Relaxed structures: W4S3Te5

The amount of Ta in W4S3Te5 was varied, by putting it in place of one W atom (site 3 of 4) in cells of 24 and 12 atoms. In each cell the atoms and the lattice relaxed.

W4S3Te5 (Pm), relaxed in rev-vdW-DF2 (VASP):
{"group": "Pm", "cell": {"a": 6.012, "b": 3.36, "c": 14.281, "beta": 95.17}, "sites": [["S", "1a", 0.5956, 0, 0.908], ["S", "1b", 0.3673, 0.5, 0.4103], ["S", "1b", 0.7491, 0.5, 0.6089], ["Te", "1a", 0.2576, 0, 0.6091], ["Te", "1a", 0.3029, 0, 0.1371], ["Te", "1a", 0.861, 0, 0.3409], ["Te", "1b", 0.0761, 0.5, 0.8383], ["Te", "1b", 0.7907, 0.5, 0.1011], ["W", "1a", 0.0022, 0, 0.9818], ["W", "1a", 0.6197, 0, 0.4959], ["W", "1b", 0.3837, 0.5, 0.9937], ["W", "1b", 0.9942, 0.5, 0.4843]]}

W4S3Te5 (Pm), relaxed in LDA (SIESTA):
{"group": "Pm", "cell": {"a": 5.923, "b": 3.335, "c": 13.787, "beta": 94.65}, "sites": [["S", "1a", 0.5944, 0, 0.907], ["S", "1b", 0.3711, 0.5, 0.4088], ["S", "1b", 0.7493, 0.5, 0.6117], ["Te", "1a", 0.2576, 0, 0.6127], ["Te", "1a", 0.2984, 0, 0.1428], ["Te", "1a", 0.8661, 0, 0.3355], ["Te", "1b", 0.0761, 0.5, 0.8325], ["Te", "1b", 0.7872, 0.5, 0.1039], ["W", "1a", 0.6216, 0, 0.4961], ["W", "1a", 0, 0, 0.9811], ["W", "1b", 0.381, 0.5, 0.9935], ["W", "1b", 0.9973, 0.5, 0.4838]]}

Ta substituting for W (site 3 of 4) in W4S3Te5 (Pm), 12.5% Ta, relaxed in r2SCAN+D3(BJ) (VASP):
24
Lattice="0 -6.7132 0 6.0207 -3.3566 0.259 0.5954 3.3566 14.2951" pbc="T T T"
W 2.306 -1.678 0.232
Ta 2.361 -5.035 0.272
W 0.015 -3.349 0.251
W 0.015 -0.008 0.251
S 3.664 -6.743 1.493
S 3.664 -3.326 1.493
Te 0.514 -5.035 2.34
Te 0.55 -1.678 2.317
Te 1.771 -3.358 5.658
Te 1.771 0.001 5.658
S 4.729 -5.035 5.788
S 4.726 -1.678 5.793
W 4.03 -6.711 7.352
W 4.03 -3.358 7.352
W 6.287 -5.035 7.608
W 6.286 -1.678 7.611
S 2.571 -5.035 8.494
S 2.571 -1.678 8.495
Te 5.589 -6.711 9.6
Te 5.589 -3.358 9.6
Te 2.333 -3.368 12.446
Te 2.333 0.011 12.446
Te 5.324 -1.678 13.019
Te 5.28 -5.035 13.08

Ta substituting for W (site 3 of 4) in W4S3Te5 (Pm), 12.5% Ta, relaxed in rev-vdW-DF2 (VASP):
24
Lattice="0 -6.71 0 6.0262 -3.355 0.2643 0.6082 3.355 14.2983" pbc="T T T"
W 2.312 -1.678 0.231
Ta 2.368 -5.032 0.268
W 0.018 -3.348 0.251
W 0.018 -0.007 0.251
S 3.674 -6.74 1.51
S 3.674 -3.325 1.51
Te 0.553 -1.677 2.34
Te 0.52 -5.032 2.362
Te 1.779 -3.356 5.649
Te 1.779 0.001 5.649
S 4.741 -5.032 5.779
S 4.739 -1.677 5.782
W 4.035 -6.71 7.357
W 4.035 -3.355 7.357
W 6.298 -5.032 7.621
W 6.297 -1.677 7.623
S 2.569 -5.032 8.508
S 2.569 -1.677 8.511
Te 5.589 -6.708 9.633
Te 5.589 -3.357 9.633
Te 2.35 -3.366 12.422
Te 2.35 0.011 12.422
Te 5.349 -1.678 13.009
Te 5.302 -5.032 13.07

Ta substituting for W (site 3 of 4) in W4S3Te5 (Pm), 12.5% Ta, relaxed in LDA (SIESTA):
24
Lattice="0 -6.6636 0 5.9367 -3.3318 0.228 0.5344 3.3318 13.8078" pbc="T T T"
Ta 2.317 -4.998 0.24
W 2.267 -1.666 0.209
W 0.012 -3.327 0.253
W 0.012 -0.004 0.253
S 3.613 -6.69 1.445
S 3.613 -3.305 1.445
Te 0.539 -1.666 2.333
Te 0.519 -4.998 2.352
Te 1.718 -3.332 5.403
Te 1.718 0.001 5.403
S 4.64 -4.998 5.525
S 4.638 -1.666 5.526
W 3.948 -6.665 7.088
W 3.948 -3.331 7.088
W 6.183 -4.998 7.344
W 6.183 -1.666 7.347
S 2.511 -4.998 8.228
S 2.51 -1.666 8.232
Te 5.491 -6.662 9.359
Te 5.491 -3.334 9.359
Te 2.238 -3.34 11.908
Te 2.238 0.008 11.908
Te 5.187 -1.666 12.507
Te 5.147 -4.998 12.56

Ta substituting for W (site 3 of 4) in W4S3Te5 (Pm), 25% Ta, relaxed in r2SCAN+D3(BJ) (VASP):
12
Lattice="0 -3.3397 0 -6.0639 0 -0.2659 -0.6155 0 -14.3085" pbc="T T T"
Ta -4.276 -1.67 -14.261
W -6.659 0 -14.334
S -2.945 0 -13.029
Te -6.143 -1.67 -12.221
Te -4.904 0 -8.92
S -1.93 -1.67 -8.787
W -2.635 0 -7.223
W -0.364 -1.67 -6.971
S -4.106 -1.67 -6.088
Te -1.065 0 -4.978
Te -4.32 0 -2.123
Te -1.287 -1.67 -1.524

Ta substituting for W (site 3 of 4) in W4S3Te5 (Pm), 25% Ta, relaxed in rev-vdW-DF2 (VASP):
12
Lattice="0 -3.3407 0 -6.0658 0 -0.2615 -0.605 0 -14.3112" pbc="T T T"
Ta -4.268 -1.67 -14.268
W -6.654 0 -14.33
S -2.931 0 -13.017
Te -6.132 -1.67 -12.199
Te -4.899 0 -8.929
S -1.923 -1.67 -8.803
W -2.631 0 -7.223
W -0.355 -1.67 -6.966
S -4.106 -1.67 -6.076
Te -1.063 0 -4.953
Te -4.322 0 -2.144
Te -1.29 -1.67 -1.543

Ta substituting for W (site 3 of 4) in W4S3Te5 (Pm), 25% Ta, relaxed in LDA (SIESTA):
12
Lattice="0 -3.3127 0 -5.9755 0 -0.2205 -0.5196 0 -13.8471" pbc="T T T"
Ta -4.146 -1.656 -13.785
W -0.519 0 -13.609
S -2.822 0 -12.575
Te -5.972 -1.656 -11.706
Te -4.781 0 -8.659
S -1.847 -1.656 -8.542
W -2.54 0 -6.975
W -0.29 -1.656 -6.729
S -3.987 -1.656 -5.837
Te -0.982 0 -4.711
Te -4.278 0 -2.124
Te -1.303 -1.656 -1.525
